Relaxed structures: Hf2Ti2Si3Ge

In Hf2Ti2Si3Ge, every Ti atom was replaced by V, Zr or Nb. Each began in the structure of Hf2Ti2Si3Ge, and the atoms and the lattice relaxed within its symmetry.

Hf2V2Si3Ge (Pm), held on the lattice of Hf2Ti2Si3Ge, relaxed in PBEsol (VASP):
{"group": "Pm", "cell": {"a": 5.136, "b": 3.663, "c": 7.241, "beta": 110.6}, "sites": [["Ge", "1a", 0.5239, 0, 0.7061], ["Hf", "1a", 0.9802, 0, 0.5682], ["Hf", "1a", 0.991, 0, 0.0749], ["Si", "1a", 0.5342, 0, 0.2092], ["Si", "1b", 0.86, 0.5, 0.2897], ["Si", "1b", 0.8768, 0.5, 0.7949], ["V", "1b", 0.4092, 0.5, 0.409], ["V", "1b", 0.4187, 0.5, 0.948]]}
